Relaxed structures: CaWO4

In CaWO4, a fraction x of the Ca atoms was replaced by Ba. Every composition used one cell of 12 atoms with 2 of these sites, and the atoms and the lattice relaxed.

CaWO4 (I41/a), relaxed in PBEsol (our DFT code):
{"group": "I4_1/a", "origin": 2, "cell": {"a": 5.223, "c": 11.252}, "sites": [["Ca", "4a", 0, 0.25, 0.125], ["O", "16f", 0.1557, 0.0083, 0.712], ["W", "4b", 0, 0.25, 0.625]]}

BaCaW2O8 (I-4), relaxed in PBEsol (our DFT code):
{"group": "I-4", "cell": {"a": 5.44, "c": 11.887}, "sites": [["Ba", "2d", 0, 0.5, 0.75], ["Ca", "2b", 0, 0, 0.5], ["O", "8g", 0.1253, 0.26, 0.3359], ["O", "8g", 0.1566, 0.7702, 0.9199], ["W", "2a", 0, 0, 0], ["W", "2c", 0, 0.5, 0.25]]}

BaCaW2O8 (I-4), relaxed in PBE (CP2K):
{"group": "I-4", "cell": {"a": 5.532, "c": 12.305}, "sites": [["Ba", "2d", 0, 0.5, 0.75], ["Ca", "2b", 0, 0, 0.5], ["O", "8g", 0.1159, 0.2597, 0.3329], ["O", "8g", 0.1486, 0.7696, 0.9228], ["W", "2a", 0, 0, 0], ["W", "2c", 0, 0.5, 0.25]]}

BaWO4 (I41/a), relaxed in PBE (CP2K):
{"group": "I4_1/a", "origin": 2, "cell": {"a": 5.705, "c": 13.057}, "sites": [["Ba", "4a", 0, 0.25, 0.125], ["O", "16f", 0.1175, 0.0175, 0.7014], ["W", "4b", 0, 0.25, 0.625]]}
